Relaxed structures: Al2BN2P

In Al2BN2P, every P atom was replaced by As or Sb. Each began in the structure of Al2BN2P, and the atoms and the lattice relaxed within its symmetry.

Al2BN2P (P3m1), unstable to distortion according to a learned potential, relaxed in PBEsol (GPAW):
{"group": "P3m1", "cell": {"a": 3.133, "c": 15.808}, "sites": [["Al", "1a", 0, 0, 0.1481], ["Al", "1c", "2/3", "1/3", 0.3067], ["Al", "1c", "2/3", "1/3", 0.71], ["Al", "1c", "2/3", "1/3", 0.9894], ["B", "1a", 0, 0, 0.5011], ["B", "1a", 0, 0, 0.8593], ["N", "1a", 0, 0, 0.2683], ["N", "1a", 0, 0, 0.9544], ["N", "1c", "2/3", "1/3", 0.1097], ["N", "1c", "2/3", "1/3", 0.829], ["P", "1a", 0, 0, 0.6252], ["P", "1c", "2/3", "1/3", 0.4589]]}

Al2BN2P (P3m1), unstable to distortion according to a learned potential, relaxed in r2SCAN-L (VASP):
{"group": "P3m1", "cell": {"a": 3.161, "c": 15.594}, "sites": [["Al", "1a", 0, 0, 0.1477], ["Al", "1c", "2/3", "1/3", 0.3065], ["Al", "1c", "2/3", "1/3", 0.707], ["Al", "1c", "2/3", "1/3", 0.9885], ["B", "1a", 0, 0, 0.5024], ["B", "1a", 0, 0, 0.8588], ["N", "1a", 0, 0, 0.2689], ["N", "1a", 0, 0, 0.9549], ["N", "1c", "2/3", "1/3", 0.1099], ["N", "1c", "2/3", "1/3", 0.8271], ["P", "1a", 0, 0, 0.6285], ["P", "1c", "2/3", "1/3", 0.4598]]}

Al2BN2As (P3m1), unstable to distortion according to a learned potential, relaxed in PBEsol (GPAW):
{"group": "P3m1", "cell": {"a": 3.046, "c": 17.971}, "sites": [["Al", "1a", 0, 0, 0.1458], ["Al", "1c", "2/3", "1/3", 0.0045], ["Al", "1c", "2/3", "1/3", 0.2873], ["Al", "1c", "2/3", "1/3", 0.7514], ["As", "1a", 0, 0, 0.5888], ["As", "1c", "2/3", "1/3", 0.4261], ["B", "1a", 0, 0, 0.4754], ["B", "1a", 0, 0, 0.8872], ["N", "1a", 0, 0, 0.2516], ["N", "1a", 0, 0, 0.9716], ["N", "1c", "2/3", "1/3", 0.1104], ["N", "1c", "2/3", "1/3", 0.8599]]}

Al2BN2As (P3m1), unstable to distortion according to a learned potential, relaxed in r2SCAN-L (VASP):
{"group": "P3m1", "cell": {"a": 3.048, "c": 18.462}, "sites": [["Al", "1a", 0, 0, 0.1458], ["Al", "1c", "2/3", "1/3", 0.0093], ["Al", "1c", "2/3", "1/3", 0.2825], ["Al", "1c", "2/3", "1/3", 0.7634], ["As", "1a", 0, 0, 0.5751], ["As", "1c", "2/3", "1/3", 0.417], ["B", "1a", 0, 0, 0.4647], ["B", "1a", 0, 0, 0.8956], ["N", "1a", 0, 0, 0.2484], ["N", "1a", 0, 0, 0.9781], ["N", "1c", "2/3", "1/3", 0.112], ["N", "1c", "2/3", "1/3", 0.8682]]}

Al2BN2Sb (P3m1), unstable to distortion according to a learned potential, relaxed in PBEsol (GPAW):
{"group": "P3m1", "cell": {"a": 3.133, "c": 18.547}, "sites": [["Al", "1a", 0, 0, 0.1373], ["Al", "1c", "2/3", "1/3", 0.0027], ["Al", "1c", "2/3", "1/3", 0.2718], ["Al", "1c", "2/3", "1/3", 0.7632], ["B", "1a", 0, 0, 0.4802], ["B", "1a", 0, 0, 0.8944], ["N", "1a", 0, 0, 0.241], ["N", "1a", 0, 0, 0.9759], ["N", "1c", "2/3", "1/3", 0.1066], ["N", "1c", "2/3", "1/3", 0.8694], ["Sb", "1a", 0, 0, 0.5997], ["Sb", "1c", "2/3", "1/3", 0.4177]]}

Al2BN2Sb (P3m1), unstable to distortion according to a learned potential, relaxed in r2SCAN-L (VASP):
{"group": "P3m1", "cell": {"a": 3.138, "c": 18.927}, "sites": [["Al", "1a", 0, 0, 0.1375], ["Al", "1c", "2/3", "1/3", 0.0062], ["Al", "1c", "2/3", "1/3", 0.2683], ["Al", "1c", "2/3", "1/3", 0.772], ["B", "1a", 0, 0, 0.4725], ["B", "1a", 0, 0, 0.9006], ["N", "1a", 0, 0, 0.2385], ["N", "1a", 0, 0, 0.9805], ["N", "1c", "2/3", "1/3", 0.1076], ["N", "1c", "2/3", "1/3", 0.8753], ["Sb", "1a", 0, 0, 0.5898], ["Sb", "1c", "2/3", "1/3", 0.4112]]}

Al2BN2As (P3m1), held on the lattice of Al2BN2P, relaxed in r2SCAN (VASP):
{"group": "P3m1", "cell": {"a": 3.16, "c": 15.593}, "sites": [["Al", "1a", 0, 0, 0.1424], ["Al", "1c", "2/3", "1/3", 0.2961], ["Al", "1c", "2/3", "1/3", 0.7195], ["Al", "1c", "2/3", "1/3", 0.9876], ["As", "1a", 0, 0, 0.6299], ["As", "1c", "2/3", "1/3", 0.4528], ["B", "1a", 0, 0, 0.5004], ["B", "1a", 0, 0, 0.8642], ["N", "1a", 0, 0, 0.2629], ["N", "1a", 0, 0, 0.9593], ["N", "1c", "2/3", "1/3", 0.1085], ["N", "1c", "2/3", "1/3", 0.8365]]}

Al2BN2As (P3m1), held on the lattice of Al2BN2P, relaxed in PBEsol (GPAW):
{"group": "P3m1", "cell": {"a": 3.132, "c": 15.809}, "sites": [["Al", "1a", 0, 0, 0.1432], ["Al", "1c", "2/3", "1/3", 0.2958], ["Al", "1c", "2/3", "1/3", 0.7225], ["Al", "1c", "2/3", "1/3", 0.99], ["As", "1a", 0, 0, 0.6245], ["As", "1c", "2/3", "1/3", 0.4496], ["B", "1a", 0, 0, 0.4972], ["B", "1a", 0, 0, 0.866], ["N", "1a", 0, 0, 0.2621], ["N", "1a", 0, 0, 0.9603], ["N", "1c", "2/3", "1/3", 0.1091], ["N", "1c", "2/3", "1/3", 0.8396]]}

Al2BN2As (P3m1), held on the lattice of Al2BN2P, relaxed in r2SCAN-L (VASP):
{"group": "P3m1", "cell": {"a": 3.161, "c": 15.595}, "sites": [["Al", "1a", 0, 0, 0.1426], ["Al", "1c", "2/3", "1/3", 0.2961], ["Al", "1c", "2/3", "1/3", 0.7193], ["Al", "1c", "2/3", "1/3", 0.9881], ["As", "1a", 0, 0, 0.6299], ["As", "1c", "2/3", "1/3", 0.4523], ["B", "1a", 0, 0, 0.5001], ["B", "1a", 0, 0, 0.8641], ["N", "1a", 0, 0, 0.2629], ["N", "1a", 0, 0, 0.9595], ["N", "1c", "2/3", "1/3", 0.1088], ["N", "1c", "2/3", "1/3", 0.8363]]}
